Relaxed structures: SrSc2TiO6

In SrSc2TiO6, every Ti atom was replaced by Zr or Pb. Each began in the structure of SrSc2TiO6, and the atoms and the lattice relaxed within its symmetry.

SrSc2ZrO6 (P4/mmm), held on the lattice of SrSc2TiO6, relaxed in PBEsol (VASP):
{"group": "P4/mmm", "cell": {"a": 3.916, "c": 8.089}, "sites": [["O", "1a", 0, 0, 0], ["O", "1b", 0, 0, 0.5], ["O", "4i", 0, 0.5, 0.3034], ["Sc", "2g", 0, 0, 0.2577], ["Sr", "1c", 0.5, 0.5, 0], ["Zr", "1d", 0.5, 0.5, 0.5]]}
